Crystal record: Co2Au2In3Al3 (Pm)

The starting structure is that of Al3Ni2 (P-3m1), with Ni replaced by equal parts of Co and Au and half of the Al replaced by In in one ordered arrangement.

How was it computed?
Structure relaxed by PBE in the program Quantum ESPRESSO. Relaxed separately: the machine-learned potential MACE-MPA-0.

Computing times, on virtual CPUs of a shared server
Method | k-points | One run
PBE (Quantum ESPRESSO) | 6×8×4 | 4 min on 8 CPUs
r2SCAN (VASP) | 6×8×4 | not given
MACE-MPA-0 | n/a | under 1 s on 1 CPU
One run is the wall time to compute the 10-atom cell from scratch, at fixed geometry with those k-points, plus any analysis of its bands, orbitals and charges, which differs between methods.

The density of states is a broadened average over interpolated bands, and can be 20% or more from the value at the Fermi level itself. The properties listed below are for a state with no moment on Co.

Where are the atoms?
The crystal is monoclinic (Pm). Its primitive cell in POSCAR format:
Co2Au2In3Al3
1.0
0 5.3706 0.0029
4.3231 0 0
0 0.0998 -7.7546
Al Co In Au
3 2 3 2
Direct
0.9068 0.5 0.9971
0.386 0.5 0.7017
0.6806 0 0.8315
0.845 0.5 0.6912
0.8715 0 0.1445
0.969 0 0.5003
0.388 0 0.1461
0.6354 0.5 0.3637
0.1775 0 0.8237
0.1402 0.5 0.3001

What is known of its stability?
At 0 K, MACE-MPA-0 finds no imaginary vibration in a supercell of 40 atoms.

What does the calculation predict?
Property | Method and value
Formation energy (eV/atom) | PBE gives −0.180, MACE-MPA-0 gives −0.186
Volume per atom (Å³) | PBE gives 18.00, MACE-MPA-0 gives 17.86
Bulk modulus (GPa) | MACE-MPA-0 gives 103
Density of states at E_F (states/eV per atom) | PBE gives 0.35

It has no band gap in PBE. With 8×10×6 k-points in place of 6×8×4, PBE gives a density of states at E_F of 0.31 states/eV per atom.